Computed properties of Sr4Sb3AsH4 (Cm)

This crystal was derived from SrAsH (P21/m) by replacing 75% of the As by Sb in an ordered pattern.

Structure relaxed by r2SCAN in our DFT code. Relaxed separately: the hybrid HSE06 (our DFT code) and PBEsol (our DFT code).

Computing times, on virtual CPUs of a shared AMD EPYC server
Method | k-points | One run
r2SCAN (our DFT code) | 5×5×4 | 2.6 min on 1 CPU
PBEsol (our DFT code) | 5×5×4 | 84 s on 1 CPU
ωB97X (VASP) | 3×3×2 | not given
HSE06 (our DFT code) | 3×3×2 | 1.8 min on 1 CPU
One run is the wall time to compute the 12-atom cell from scratch, at fixed geometry with those k-points, plus any analysis of its bands, orbitals and charges, which differs between methods. Semilocal runs correct the energies, forces and stresses of HSE06 (our DFT code) for a coarse k-mesh, and a single run's time leaves them out.

Spin-orbit coupling is left out of the properties listed below, though the crystal holds Sb. The HSE06 k-mesh is coarse, which can put its gap about 0.05 eV off.

{"space_group": "Cm (No. 8)", "abc_angstrom": [9.2, 9.952, 7.622], "angles": [90, 118.74, 90], "sites": [["H", "4b", 0.446, 0.2526, 0.6026], ["H", "2a", 0.8008, 0, 0.3771], ["H", "2a", 0.3106, 0, 0.4025], ["Sb", "4b", 0.3686, 0.248, 0.7718], ["Sb", "2a", 0.3829, 0, 0.2276], ["As", "2a", 0.8786, 0, 0.2369], ["Sr", "4b", 0.1424, 0.2449, 0.2636], ["Sr", "2a", 0.6159, 0, 0.7587], ["Sr", "2a", 0.0974, 0, 0.7213]]}

Band gap (eV): r2SCAN gives 0.52, HSE06 gives 0.78, PBEsol gives 0.00
Formation energy (eV/atom): r2SCAN gives −0.735, HSE06 gives −0.673, PBEsol gives −0.611
Volume per atom (Å³): r2SCAN gives 25.50, HSE06 gives 25.42, PBEsol gives 24.07
Bulk modulus (GPa): PBEsol gives 31

In r2SCAN the gap is indirect; the valence edge is mainly Sb p and As p; the conduction edge is mainly Sr d and Sb p. ωB97X typically makes a semiconductor's gap 4.2 eV too wide. The hybrid ωB97X in the program VASP disagrees on the band gap, giving 4.79 eV.

At 0 K, r2SCAN finds no imaginary vibration at the zone centre, though the machine-learned potential SevenNet-0+D3(BJ) finds almost no stiffness against one strain. Its r2SCAN energy of mixing from SrAsH and SrSbH in the P21/m structure is +10 meV/atom.